Relaxed structures: InGaAsSb

Shear strain was applied to InGaAsSb between [100] and [010]. The strain is the decrease of the right angle between them, in hundredths of a radian. Indices refer to the conventional cell of the ordered crystal (Pm). On the tetragonal axes of the simpler crystal in which Ga and In aren't told apart, [010] is of the type <100> and [100] is of the type <101>. Only the atoms relaxed in the strained cells.

InGaAsSb (Pm), relaxed in MS2 (GPAW):
{"group": "Pm", "cell": {"a": 7.467, "b": 4.311, "c": 7.492, "beta": 109.4}, "sites": [["As", "1b", 0.3703, 0.5, 0.6111], ["As", "1b", 0.8796, 0.5, 0.1405], ["Ga", "1a", 0.4927, 0, 0.5071], ["Ga", "1b", 0.0081, 0.5, 0.4934], ["In", "1a", 0.991, 0, 0.0078], ["In", "1b", 0.5074, 0.5, 0.9881], ["Sb", "1a", 0.3793, 0, 0.138], ["Sb", "1a", 0.8716, 0, 0.614]]}

InGaAsSb (Pm), +1.5% shear strain between [100] and [010], relaxed in PBE (GPAW):
8
Lattice="7.5859 0.0569 0.0003 0.0329 4.3787 0 -2.5257 -0.0189 7.1694" pbc="T T T"
In 7.53 4.419 0.058
Sb 2.527 0.033 0.987
As 6.334 2.236 1.002
Ga -1.168 2.18 3.535
Ga 2.491 4.392 3.635
Sb 5.063 0.047 4.403
As 1.283 2.201 4.385
In 1.369 2.198 7.088

InGaAsSb (Pm), +3% shear strain between [100] and [010], relaxed in PBE (GPAW):
8
Lattice="7.5859 0.1137 0.0003 0.0657 4.3787 0 -2.5257 -0.0379 7.1694" pbc="T T T"
In 7.562 4.459 0.058
Sb 2.526 0.064 0.987
As 6.35 2.281 1.003
Ga -1.151 2.17 3.536
Ga 2.525 4.406 3.635
Sb 5.063 0.093 4.403
As 1.3 2.212 4.384
In 1.385 2.208 7.088

InGaAsSb (Pm), +4.5% shear strain between [100] and [010], relaxed in PBE (GPAW):
8
Lattice="7.5859 0.1706 0.0003 0.0986 4.3787 0 -2.5257 -0.0568 7.1694" pbc="T T T"
In 7.595 4.5 0.058
Sb 2.525 0.096 0.987
As 6.366 2.328 1.004
Ga -1.134 2.16 3.536
Ga 2.559 4.42 3.635
Sb 5.063 0.139 4.403
As 1.316 2.223 4.384
In 1.401 2.217 7.087

InGaAsSb (Pm), +4.5% shear strain between [100] and [010], relaxed in MS2 (GPAW):
8
Lattice="7.468 0.1679 0.0007 0.097 4.3103 0 -2.486 -0.0559 7.0686" pbc="T T T"
In 7.479 4.424 0.055
Sb 2.487 0.099 0.975
As 6.268 2.288 0.995
Ga -1.116 2.127 3.488
Ga 2.517 4.349 3.584
Sb 4.982 0.14 4.341
As 1.296 2.19 4.32
In 1.38 2.184 6.985
